Cubic Y4FePb12 from first principles

The starting structure is that of Y4PdGa12 (Im-3m), with Pd replaced by Fe, and Ga replaced by Pb.

VASP relaxed the atoms and the lattice in PBE, with PBE PAW potentials (Fe_pv, Y_sv, Pb_d), a 520 eV cutoff, Gaussian smearing of 0.1 eV and 4×4×4 k-points along the computed cell's own vectors. The spins are collinear and spin–orbit coupling is left out, so no moment has an orbital part. An atom's moment is the part within a sphere round it, so the atoms' moments needn't add up to the cell's. In a test, such moments on V to Ni lay typically 0.2 to 0.4 μB from measured ordered moments.

Computing times, on virtual CPUs of a shared server
Method | k-points | Work | Runs | Total CPU time
PBE (VASP) | 4×4×4 | 1 cell of 17 atoms, relaxed | 2 | 60 min
A total includes any relaxation, mostly from another method's geometry, and further runs for band edges, spin states, other properties or references, whose cells and meshes can differ.

The PBE formation energy is against the pure elements, each relaxed by the same method, and has no fitted corrections. In a test on known compounds, such values lay typically 0.05 eV per atom from measured enthalpies, and over 0.18 in one case of ten. It doesn't show whether the crystal is stable against other compounds.

Property | Method and value
Net spin moment of the 17-atom cell | PBE gives 2.54 μB
Formation energy | PBE gives −0.138 eV/atom
Volume | PBE gives 28.78 Å³ per atom

In PBE the state given has parallel spins, and no gap or one of under 0.1 eV. Its spins started with sizes of 3 μB on Fe. The crystal was relaxed from a start with parallel spins. No other order was tried, so the true one is left open. The relaxation kept the symmetry of the atoms and their starting spins. Any distortions of under 0.02 Å were then averaged out.

The crystal is cubic (Im-3m). Its 17-atom cell in JSON:
{"lattice_angstrom": [[-4.9638, 4.9638, 4.9638], [4.9638, -4.9638, 4.9638], [4.9638, 4.9638, -4.9638]], "species": ["Fe", "Y", "Y", "Y", "Y", "Pb", "Pb", "Pb", "Pb", "Pb", "Pb", "Pb", "Pb", "Pb", "Pb", "Pb", "Pb"], "fractional": [[0.0, 0.0, 0.0], [0.5, 0.5, 0.5], [0.0, 0.0, 0.5], [0.5, 0.0, 0.0], [0.0, 0.5, 0.0], [0.75, 0.5, 0.25], [0.5, 0.75, 0.25], [0.5, 0.25, 0.75], [0.75, 0.25, 0.5], [0.25, 0.75, 0.5], [0.25, 0.5, 0.75], [0.2696, 0.0, 0.2696], [0.0, 0.2696, 0.2696], [0.0, 0.7304, 0.7304], [0.2696, 0.2696, 0.0], [0.7304, 0.7304, 0.0], [0.7304, 0.0, 0.7304]]}

Spin moments in μB, in the same order of atoms:
PBE: 2.38 0.03 0.03 0.03 0.03 0.00 0.00 0.00 0.00 0.00 0.00 −0.01 −0.01 −0.01 −0.01 −0.01 −0.01